Relaxed structures: LaMnFeGe2

In LaMnFeGe2, every Fe atom was replaced by Cr, Co or Cu. Each began in the structure of LaMnFeGe2, and the atoms and the lattice relaxed within its symmetry.

LaMnFeGe2 (I-4m2), spin-polarized, relaxed in PBE (VASP):
{"group": "I-4m2", "cell": {"a": 4.106, "c": 10.688}, "sites": [["Fe", "2c", 0, 0.5, 0.25], ["Ge", "4e", 0, 0, 0.3705], ["La", "2a", 0, 0, 0], ["Mn", "2d", 0, 0.5, 0.75]]}

LaMnCuGe2 (I-4m2), spin-polarized, relaxed in PBE (VASP):
{"group": "I-4m2", "cell": {"a": 4.231, "c": 10.579}, "sites": [["Cu", "2c", 0, 0.5, 0.25], ["Ge", "4e", 0, 0, 0.3762], ["La", "2a", 0, 0, 0], ["Mn", "2d", 0, 0.5, 0.75]]}
